Relaxed structures: Ge

In pure Ge, a fraction x of the Ge atoms was replaced by Si. Every composition used one cell of 8 atoms, and the atoms and the lattice relaxed.

Si3Ge5 (P-43m), relaxed in r2SCAN (our DFT code):
{"group": "P-43m", "cell": {"a": 5.576}, "sites": [["Ge", "1a", 0, 0, 0], ["Ge", "4e", 0.2529, 0.2529, 0.2529], ["Si", "3c", 0, 0.5, 0.5]]}

Si3Ge5 (P-43m), relaxed in LDA (GPAW):
{"group": "P-43m", "cell": {"a": 5.541}, "sites": [["Ge", "1a", 0, 0, 0], ["Ge", "4e", 0.2527, 0.2527, 0.2527], ["Si", "3c", 0, 0.5, 0.5]]}

Si5Ge3 (P-43m), relaxed in r2SCAN (our DFT code):
{"group": "P-43m", "cell": {"a": 5.519}, "sites": [["Ge", "3c", 0, 0.5, 0.5], ["Si", "1a", 0, 0, 0], ["Si", "4e", 0.2476, 0.2476, 0.2476]]}

Si5Ge3 (P-43m), relaxed in LDA (GPAW):
{"group": "P-43m", "cell": {"a": 5.485}, "sites": [["Ge", "3c", 0, 0.5, 0.5], ["Si", "1a", 0, 0, 0], ["Si", "4e", 0.2474, 0.2474, 0.2474]]}

Si7Ge (P-43m), relaxed in r2SCAN (our DFT code):
{"group": "P-43m", "cell": {"a": 5.469}, "sites": [["Ge", "1b", 0.5, 0.5, 0.5], ["Si", "3d", 0, 0, 0.5], ["Si", "4e", 0.2476, 0.2476, 0.2476]]}

Si7Ge (P-43m), relaxed in LDA (GPAW):
{"group": "P-43m", "cell": {"a": 5.432}, "sites": [["Ge", "1b", 0.5, 0.5, 0.5], ["Si", "3d", 0, 0, 0.5], ["Si", "4e", 0.2473, 0.2473, 0.2473]]}
